Relaxed structures: PdAl

In PdAl, one Al atom in 16 was replaced by Zn, Ga or Ge. All runs used one cell of 32 atoms, in which the atoms and the lattice relaxed.

PdAl (P213), relaxed in r2SCAN+SOC:
{"group": "P2_13", "cell": {"a": 4.864}, "sites": [["Al", "4a", 0.1555, 0.6555, 0.8445], ["Pd", "4a", 0.1476, 0.8524, 0.3524]]}

Zn substituting for Al in PdAl (P213), 1 in 16, relaxed in r2SCAN:
{"group": "R3", "cell": {"a": 13.748, "c": 8.44}, "sites": [["Al", "9b", 0.0001, 0.5005, 0.5949], ["Al", "9b", 0.0203, 0.885, 0.1352], ["Al", "9b", 0.0208, 0.3857, 0.1354], ["Al", "9b", 0.0317, 0.8146, 0.4692], ["Al", "9b", 0.1876, 0.7181, 0.4681], ["Pd", "3a", 0, 0, 0.9002], ["Pd", "9b", 0.0488, 0.7007, 0.7006], ["Pd", "9b", 0.0494, 0.2023, 0.7028], ["Pd", "9b", 0.1343, 0.016, 0.3643], ["Pd", "9b", 0.1514, 0.4508, 0.7001], ["Pd", "9b", 0.1668, 0.8331, 0.2315], ["Zn", "3a", 0, 0, 0.5935]]}

Zn substituting for Al in PdAl (P213), 1 in 16, relaxed in PBEsol:
{"group": "R3", "cell": {"a": 13.707, "c": 8.413}, "sites": [["Al", "9b", 0.0204, 0.8851, 0.1353], ["Al", "9b", 0.021, 0.3857, 0.1355], ["Al", "9b", 0.0315, 0.8147, 0.4695], ["Al", "9b", 0.1662, 0.8329, 0.928], ["Al", "9b", 0.188, 0.718, 0.4676], ["Pd", "3a", 0, 0, 0.9001], ["Pd", "9b", 0.0486, 0.7007, 0.7007], ["Pd", "9b", 0.0493, 0.2025, 0.7028], ["Pd", "9b", 0.1341, 0.0157, 0.3646], ["Pd", "9b", 0.1517, 0.4509, 0.7002], ["Pd", "9b", 0.1666, 0.8331, 0.2312], ["Zn", "3a", 0, 0, 0.5936]]}

Zn substituting for Al in PdAl (P213), 1 in 16, relaxed in r2SCAN+SOC:
{"group": "R3", "cell": {"a": 13.747, "c": 8.439}, "sites": [["Al", "9b", 0.0001, 0.5005, 0.5949], ["Al", "9b", 0.0203, 0.885, 0.1352], ["Al", "9b", 0.0208, 0.3857, 0.1354], ["Al", "9b", 0.0317, 0.8146, 0.4692], ["Al", "9b", 0.1876, 0.718, 0.4681], ["Pd", "3a", 0, 0, 0.9002], ["Pd", "9b", 0.0488, 0.7007, 0.7007], ["Pd", "9b", 0.0494, 0.2023, 0.7028], ["Pd", "9b", 0.1343, 0.016, 0.3643], ["Pd", "9b", 0.1515, 0.4508, 0.7001], ["Pd", "9b", 0.1667, 0.833, 0.2314], ["Zn", "3a", 0, 0, 0.5935]]}

Ga substituting for Al in PdAl (P213), 1 in 16, relaxed in r2SCAN:
{"group": "R3", "cell": {"a": 13.766, "c": 8.428}, "sites": [["Al", "9b", 0.0203, 0.8852, 0.6345], ["Al", "9b", 0.0205, 0.3854, 0.6353], ["Al", "9b", 0.0317, 0.8129, 0.9681], ["Al", "9b", 0.1667, 0.8332, 0.428], ["Al", "9b", 0.1869, 0.7187, 0.9691], ["Ga", "3a", 0, 0, 0.0936], ["Pd", "3a", 0, 0, 0.3977], ["Pd", "9b", 0.0492, 0.701, 0.201], ["Pd", "9b", 0.0494, 0.2018, 0.2017], ["Pd", "9b", 0.1331, 0.0151, 0.8664], ["Pd", "9b", 0.1515, 0.4509, 0.201], ["Pd", "9b", 0.1667, 0.833, 0.731]]}

Ga substituting for Al in PdAl (P213), 1 in 16, relaxed in PBEsol:
{"group": "R3", "cell": {"a": 13.725, "c": 8.401}, "sites": [["Al", "9b", 0.0204, 0.8852, 0.6347], ["Al", "9b", 0.0206, 0.3854, 0.6353], ["Al", "9b", 0.0315, 0.8129, 0.9684], ["Al", "9b", 0.1666, 0.8332, 0.4278], ["Al", "9b", 0.1872, 0.7187, 0.9689], ["Ga", "3a", 0, 0, 0.0936], ["Pd", "3a", 0, 0, 0.3976], ["Pd", "9b", 0.0491, 0.7011, 0.201], ["Pd", "9b", 0.0492, 0.2018, 0.2018], ["Pd", "9b", 0.1329, 0.0149, 0.8666], ["Pd", "9b", 0.1517, 0.451, 0.201], ["Pd", "9b", 0.1666, 0.8331, 0.7307]]}

Ga substituting for Al in PdAl (P213), 1 in 16, relaxed in r2SCAN+SOC:
{"group": "R3", "cell": {"a": 13.765, "c": 8.427}, "sites": [["Al", "9b", 0.0203, 0.8852, 0.6345], ["Al", "9b", 0.0205, 0.3854, 0.6353], ["Al", "9b", 0.0317, 0.8129, 0.9681], ["Al", "9b", 0.1667, 0.8332, 0.428], ["Al", "9b", 0.1869, 0.7187, 0.9691], ["Ga", "3a", 0, 0, 0.0936], ["Pd", "3a", 0, 0, 0.3977], ["Pd", "9b", 0.0492, 0.701, 0.201], ["Pd", "9b", 0.0494, 0.2018, 0.2017], ["Pd", "9b", 0.133, 0.0151, 0.8664], ["Pd", "9b", 0.1515, 0.4509, 0.201], ["Pd", "9b", 0.1667, 0.833, 0.731]]}

Ge substituting for Al in PdAl (P213), 1 in 16, relaxed in r2SCAN:
{"group": "R3", "cell": {"a": 13.776, "c": 8.426}, "sites": [["Al", "9b", 0.0001, 0.5001, 0.0947], ["Al", "9b", 0.0202, 0.3855, 0.635], ["Al", "9b", 0.0205, 0.885, 0.6335], ["Al", "9b", 0.0317, 0.8114, 0.9671], ["Al", "9b", 0.1862, 0.7195, 0.9706], ["Ge", "3a", 0, 0, 0.0934], ["Pd", "3a", 0, 0, 0.3966], ["Pd", "9b", 0.0493, 0.2011, 0.2011], ["Pd", "9b", 0.0497, 0.7016, 0.2015], ["Pd", "9b", 0.1323, 0.0147, 0.8672], ["Pd", "9b", 0.1512, 0.4506, 0.2017], ["Pd", "9b", 0.1668, 0.8329, 0.7309]]}

Ge substituting for Al in PdAl (P213), 1 in 16, relaxed in PBEsol:
{"group": "R3", "cell": {"a": 13.735, "c": 8.4}, "sites": [["Al", "9b", 0.0001, 0.5001, 0.0944], ["Al", "9b", 0.0203, 0.3855, 0.6351], ["Al", "9b", 0.0206, 0.8851, 0.6338], ["Al", "9b", 0.0315, 0.8114, 0.9675], ["Al", "9b", 0.1864, 0.7194, 0.9702], ["Ge", "3a", 0, 0, 0.0934], ["Pd", "3a", 0, 0, 0.3965], ["Pd", "9b", 0.0492, 0.2011, 0.201], ["Pd", "9b", 0.0496, 0.7015, 0.2015], ["Pd", "9b", 0.1322, 0.0146, 0.8675], ["Pd", "9b", 0.1514, 0.4507, 0.2016], ["Pd", "9b", 0.1668, 0.833, 0.7307]]}

Ge substituting for Al in PdAl (P213), 1 in 16, relaxed in r2SCAN+SOC:
{"group": "R3", "cell": {"a": 13.774, "c": 8.425}, "sites": [["Al", "9b", 0.0001, 0.5001, 0.0947], ["Al", "9b", 0.0202, 0.3855, 0.635], ["Al", "9b", 0.0204, 0.885, 0.6335], ["Al", "9b", 0.0317, 0.8114, 0.9671], ["Al", "9b", 0.1861, 0.7195, 0.9707], ["Ge", "3a", 0, 0, 0.0934], ["Pd", "3a", 0, 0, 0.3966], ["Pd", "9b", 0.0493, 0.2011, 0.2011], ["Pd", "9b", 0.0497, 0.7016, 0.2015], ["Pd", "9b", 0.1323, 0.0147, 0.8672], ["Pd", "9b", 0.1512, 0.4506, 0.2017], ["Pd", "9b", 0.1668, 0.8329, 0.7309]]}
